Relaxed structures: Ru5GeSi4

In Ru5GeSi4, every Ge atom was replaced by Ti or Pd. Each began in the structure of Ru5GeSi4, and the atoms and the lattice relaxed within its symmetry.

Ru5GeSi4 (P4/mmm), relaxed in TM (VASP):
{"group": "P4/mmm", "cell": {"a": 2.929, "c": 14.681}, "sites": [["Ge", "1d", 0.5, 0.5, 0.5], ["Ru", "1a", 0, 0, 0], ["Ru", "2g", 0, 0, 0.1976], ["Ru", "2g", 0, 0, 0.3946], ["Si", "2h", 0.5, 0.5, 0.099], ["Si", "2h", 0.5, 0.5, 0.297]]}

Ru5TiSi4 (P4/mmm), relaxed in TM (VASP):
{"group": "P4/mmm", "cell": {"a": 2.949, "c": 14.679}, "sites": [["Ru", "1a", 0, 0, 0], ["Ru", "2g", 0, 0, 0.1973], ["Ru", "2g", 0, 0, 0.3929], ["Si", "2h", 0.5, 0.5, 0.0984], ["Si", "2h", 0.5, 0.5, 0.2964], ["Ti", "1d", 0.5, 0.5, 0.5]]}

Ru5PdSi4 (P4/mmm), relaxed in PBEsol (our DFT code):
{"group": "P4/mmm", "cell": {"a": 2.885, "c": 15.245}, "sites": [["Pd", "1d", 0.5, 0.5, 0.5], ["Ru", "1a", 0, 0, 0], ["Ru", "2g", 0, 0, 0.1897], ["Ru", "2g", 0, 0, 0.3774], ["Si", "2h", 0.5, 0.5, 0.0966], ["Si", "2h", 0.5, 0.5, 0.2907]]}

Ru5PdSi4 (P4/mmm), relaxed in TM (VASP):
{"group": "P4/mmm", "cell": {"a": 2.89, "c": 15.282}, "sites": [["Pd", "1d", 0.5, 0.5, 0.5], ["Ru", "1a", 0, 0, 0], ["Ru", "2g", 0, 0, 0.1897], ["Ru", "2g", 0, 0, 0.3773], ["Si", "2h", 0.5, 0.5, 0.0965], ["Si", "2h", 0.5, 0.5, 0.2901]]}

Ru5PdSi4 (P4/mmm), held on the lattice of Ru5GeSi4, relaxed in r2SCAN (our DFT code):
{"group": "P4/mmm", "cell": {"a": 2.929, "c": 14.69}, "sites": [["Pd", "1d", 0.5, 0.5, 0.5], ["Ru", "1a", 0, 0, 0], ["Ru", "2g", 0, 0, 0.1911], ["Ru", "2g", 0, 0, 0.38], ["Si", "2h", 0.5, 0.5, 0.0977], ["Si", "2h", 0.5, 0.5, 0.2936]]}

Ru5PdSi4 (P4/mmm), held on the lattice of Ru5GeSi4, relaxed in PBEsol (our DFT code):
{"group": "P4/mmm", "cell": {"a": 2.925, "c": 14.663}, "sites": [["Pd", "1d", 0.5, 0.5, 0.5], ["Ru", "1a", 0, 0, 0], ["Ru", "2g", 0, 0, 0.1917], ["Ru", "2g", 0, 0, 0.3811], ["Si", "2h", 0.5, 0.5, 0.0978], ["Si", "2h", 0.5, 0.5, 0.2941]]}
